Computed properties of Sc6GaN7 (R-3)

This crystal was built from Sc6AlN7 (R-3; itself made from ScN by substitution) by replacing Al by Ga.

Method
Structure relaxed by r2SCAN in our DFT code. Also run on that structure: G0W0@HSE06 (VASP).

Computing times, on virtual CPUs of a shared AMD EPYC server
Method | k-points | One run
r2SCAN (our DFT code) | 5×5×5 | 30 s on 1 CPU
HSE06 (VASP) | 3×3×3 | not given
G0W0@HSE06 (VASP) | 2×2×2 | not given
evGW0@r2SCAN (VASP) | 2×2×2 | not given
One run is the wall time to compute the 14-atom cell from scratch, at fixed geometry with those k-points, plus any analysis of its bands, orbitals and charges, which differs between methods.

The G0W0@HSE06 gap is rough, as its basis and k-mesh aren't fully converged. For the thermal conductivity, force constants were fitted to randomly displaced supercells, with k-meshes of their own, for the phonons' Boltzmann equation with three-phonon, four-phonon and isotope scattering. The crystal is perfect, ordered and at its 0 K volume, and conduction and scattering by electrons are left out. With r2SCAN or PBEsol, half of about 90 measured crystals came within a fifth and nine in ten within a factor of 2, not counting the softest and most anharmonic, for which no value is given. Heat that tunnels between modes is added, by Wigner's formula. Where vibrations are sensitive to thermal motion, as here, PBEsol has typically come out a sixth too low. A random alloy can conduct several times less than an ordered one, and tens of times less if its masses differ widely. A learned potential lacks long-range dipole forces, and is typically 10 to 25% from DFT.

Structure
The crystal is trigonal (R-3). Its primitive cell in fractional coordinates:
a, b, c = 5.469, 5.469, 5.469 Å; α, β, γ = 99.59°, 99.59°, 99.59°
N 0.1445 0.5705 0.2874
N 0.8555 0.4295 0.7126
N 0.5705 0.2874 0.1445
N 0.2874 0.1445 0.5705
N 0 0 0
N 0.7126 0.8555 0.4295
N 0.4295 0.7126 0.8555
Ga 0.5 0.5 0.5
Sc 0.0709 0.7837 0.6418
Sc 0.7837 0.6418 0.0709
Sc 0.2163 0.3582 0.9291
Sc 0.9291 0.2163 0.3582
Sc 0.6418 0.0709 0.7837
Sc 0.3582 0.9291 0.2163

Properties
Band gap (eV): r2SCAN gives 0.79, G0W0@HSE06 gives 1.55
Formation energy (eV/atom): r2SCAN gives −1.875
Volume per atom (Å³): r2SCAN gives 11.13
Mean lattice thermal conductivity at 300 K (W/(m K)): r2SCAN gives 6.6

In r2SCAN the gap is indirect; the valence edge is mainly N p; the conduction edge is mainly Sc d. The self-consistent evGW0@r2SCAN in the program VASP gives a band gap of 1.43 eV. Local-orbital LDA in the program SIESTA disagrees on the band gap, giving 0.28 eV. PBEsol in our DFT code disagrees on the band gap, giving 0.31 eV.

Stability
At 0 K, r2SCAN finds no imaginary vibration at the zone centre.